Relaxed structures: Fe5Si3

In Fe5Si3, a fraction x of the Fe atoms was replaced by Co. Every composition used one cell of 8 atoms with 5 of these sites, and the atoms and the lattice relaxed.

Fe5Si3 (Cmmm), spin-polarized, relaxed in PBEsol (VASP):
{"group": "Cmmm", "cell": {"a": 5.489, "b": 7.78, "c": 3.874}, "sites": [["Fe", "2a", 0, 0, 0], ["Fe", "4e", 0.25, 0.25, 0], ["Fe", "4h", 0.2414, 0.5, 0.5], ["Si", "2b", 0, 0.5, 0], ["Si", "4j", 0, 0.2417, 0.5]]}

Fe5Si3 (Cmmm), spin-polarized, relaxed in LDA (our DFT code):
{"group": "Cmmm", "cell": {"a": 5.445, "b": 7.7, "c": 3.836}, "sites": [["Fe", "2a", 0, 0, 0], ["Fe", "4e", 0.25, 0.25, 0], ["Fe", "4h", 0.241, 0.5, 0.5], ["Si", "2b", 0, 0.5, 0], ["Si", "4j", 0, 0.2411, 0.5]]}

Fe5Si3 (Cmmm), spin-polarized, relaxed in r2SCAN (our DFT code):
{"group": "Cmmm", "cell": {"a": 5.487, "b": 7.798, "c": 3.88}, "sites": [["Fe", "2a", 0, 0, 0], ["Fe", "4e", 0.25, 0.25, 0], ["Fe", "4h", 0.2419, 0.5, 0.5], ["Si", "2b", 0, 0.5, 0], ["Si", "4j", 0, 0.2435, 0.5]]}

Fe3Co2Si3 (Cmmm), spin-polarized, relaxed in r2SCAN (our DFT code):
{"group": "Cmmm", "cell": {"a": 5.486, "b": 7.844, "c": 3.923}, "sites": [["Co", "4e", 0.25, 0.25, 0], ["Fe", "2a", 0, 0, 0], ["Fe", "4h", 0.2416, 0.5, 0.5], ["Si", "2b", 0, 0.5, 0], ["Si", "4j", 0, 0.2431, 0.5]]}

Fe2Co3Si3 (Amm2), spin-polarized, relaxed in LDA (our DFT code):
{"group": "Amm2", "cell": {"a": 3.59, "b": 7.197, "c": 6.22}, "sites": [["Co", "2b", 0.5, 0, 0.2886], ["Co", "4d", 0, 0.2476, 0.2465], ["Fe", "2a", 0, 0, 0.9953], ["Fe", "2b", 0.5, 0, 0.7191], ["Si", "2a", 0, 0, 0.5008], ["Si", "4e", 0.5, 0.2173, 0.0016]]}

FeCo4Si3 (Cmmm), spin-polarized, relaxed in LDA (our DFT code) (doubtful):
{"group": "Cmmm", "cell": {"a": 6.278, "b": 7.167, "c": 3.563}, "sites": [["Co", "4e", 0.25, 0.25, 0], ["Co", "4h", 0.2114, 0.5, 0.5], ["Fe", "2a", 0, 0, 0], ["Si", "2b", 0, 0.5, 0], ["Si", "4j", 0, 0.2122, 0.5]]}

Co5Si3 (Cmmm), spin-polarized, relaxed in LDA (our DFT code) (doubtful):
{"group": "Cmmm", "cell": {"a": 6.259, "b": 7.2, "c": 3.546}, "sites": [["Co", "2a", 0, 0, 0], ["Co", "4e", 0.25, 0.25, 0], ["Co", "4h", 0.212, 0.5, 0.5], ["Si", "2b", 0, 0.5, 0], ["Si", "4j", 0, 0.212, 0.5]]}
